Relaxed structures: ZrAg

In ZrAg, one Zr atom in 16 was replaced by Sc or Hf. All runs used one cell of 32 atoms, in which the atoms and the lattice relaxed.

Sc substituting for Zr in ZrAg (R-3m), 1 in 16, relaxed in r2SCAN (VASP):
{"group": "R-3m", "cell": {"a": 12.058, "c": 15.277}, "sites": [["Ag", "3b", 0, 0, 0.5], ["Ag", "9d", 0, 0.5, 0.5], ["Ag", "18g", 0, 0.2477, 0.5], ["Ag", "18h", 0.0836, 0.1672, 0.164], ["Sc", "3a", 0, 0, 0], ["Zr", "9e", 0, 0.5, 0], ["Zr", "18f", 0, 0.2554, 0], ["Zr", "18h", 0.0838, 0.1676, 0.6688]]}

Sc substituting for Zr in ZrAg (R-3m), 1 in 16, relaxed in PBEsol (VASP):
{"group": "R-3m", "cell": {"a": 11.866, "c": 15.126}, "sites": [["Ag", "3b", 0, 0, 0.5], ["Ag", "9d", 0, 0.5, 0.5], ["Ag", "18g", 0, 0.2487, 0.5], ["Ag", "18h", 0.0834, 0.1669, 0.1648], ["Sc", "3a", 0, 0, 0], ["Zr", "9e", 0, 0.5, 0], ["Zr", "18f", 0, 0.254, 0], ["Zr", "18h", 0.0835, 0.1671, 0.6682]]}

Hf substituting for Zr in ZrAg (R-3m), 1 in 16, relaxed in r2SCAN (VASP):
{"group": "R-3m", "cell": {"a": 12.002, "c": 15.357}, "sites": [["Ag", "3b", 0, 0, 0.5], ["Ag", "9d", 0, 0.5, 0.5], ["Ag", "18g", 0, 0.25, 0.5], ["Ag", "18h", 0.0827, 0.1655, 0.1656], ["Hf", "3a", 0, 0, 0], ["Zr", "9e", 0, 0.5, 0], ["Zr", "18f", 0, 0.2499, 0], ["Zr", "18h", 0.0833, 0.1666, 0.6668]]}

Hf substituting for Zr in ZrAg (R-3m), 1 in 16, relaxed in PBEsol (VASP):
{"group": "R-3m", "cell": {"a": 11.828, "c": 15.186}, "sites": [["Ag", "3b", 0, 0, 0.5], ["Ag", "9d", 0, 0.5, 0.5], ["Ag", "18g", 0, 0.2501, 0.5], ["Ag", "18h", 0.0829, 0.1658, 0.1658], ["Hf", "3a", 0, 0, 0], ["Zr", "9e", 0, 0.5, 0], ["Zr", "18f", 0, 0.2499, 0], ["Zr", "18h", 0.0833, 0.1666, 0.6667]]}
